Crystal record: AgFe2SbTe4 (I-42m)

AgFe2SbTe4 was modelled from AgCu2SbTe4 (I-42m) by replacing Cu by Fe.

We optimised the atoms and lattice with plane-wave r2SCAN in our DFT code, keeping the symmetry. We then ran PBEsol+SOC (VASP) on the result. For comparison we relaxed it with PBEsol (our DFT code).

Computing times, on virtual CPUs of a shared AMD EPYC server
Method | k-points | One run
r2SCAN (our DFT code) | 8×8×8 | 2 min on 4 CPUs
PBEsol (our DFT code) | 8×8×8 | 2 min on 2 CPUs
PBEsol+SOC (VASP) | 8×8×8 | not given
r2SCAN (our DFT code, second run) | 8×8×8 | 2.6 min on 2 CPUs
HSE06 (our DFT code) | 8×8×8 | 3.2 min on 16 CPUs
PBEsol+DMFT (w2dynamics) | 6×6×6 | not given
One run is the wall time to compute the 8-atom cell from scratch, at fixed geometry with those k-points, plus any analysis of its bands, orbitals and charges, which differs between methods. DMFT's k-points and times are for primitive cells, which can have fewer atoms, and one run covers its bands and all the iterations of its loop.

r2SCAN tends to overstate a metal's moments. Bulk AgFe2SbTe4 was computed with parallel spins. At its relaxed geometry under PBEsol, the lower of two antiparallel starts ends about 180 meV per magnetic atom lower, so the moment, gap and stability given are not the ground state's.

data_AgFe2SbTe4
_symmetry_space_group_name_H-M 'I-42m'
_symmetry_Int_Tables_number 121
_cell_length_a 6.321
_cell_length_b 6.321
_cell_length_c 12.528
_cell_angle_alpha 90
_cell_angle_beta 90
_cell_angle_gamma 90
loop_
_atom_site_label
_atom_site_fract_x
_atom_site_fract_y
_atom_site_fract_z
Fe1 0 0.5 0.25
Ag1 0 0 0
Sb1 0 0 0.5
Te1 0.2573 0.2573 0.3589

Method | Formation energy (eV/atom) | Spin moment per atom (μB) | Volume per atom (Å³) | Bulk modulus (GPa)
r2SCAN | 0.061 | 0.80 | 31.29 | 28
PBEsol | 0.224 | 0.71 | 29.03 | 40
PBEsol+SOC | n/a | 0.79 | n/a | n/a

It has no band gap in r2SCAN, and the states at the Fermi level are mainly Fe d. The hybrid HSE06 in our DFT code disagrees on the formation energy, giving −0.155 eV/atom. Dynamical mean-field theory (PBEsol+DMFT in w2dynamics; U = 6.6 eV and J = 0.82 eV on Fe d; a static U of 2 eV on Sb p and 2 eV on Te p) describes the paramagnet at 600 K. Such results depend on U and J, and some true Mott insulators stay metals. The paramagnet is a bad metal, in which d electrons of Fe scatter too strongly to form quasiparticles, so it has no mass enhancement. It has unscreened d moments of up to 3.8 μB.

At 0 K, PBEsol finds no imaginary vibration at the zone centre, though the machine-learned potential SevenNet-l3i5 finds a vibration that is very soft or unstable. In r2SCAN it is unstable against its elements.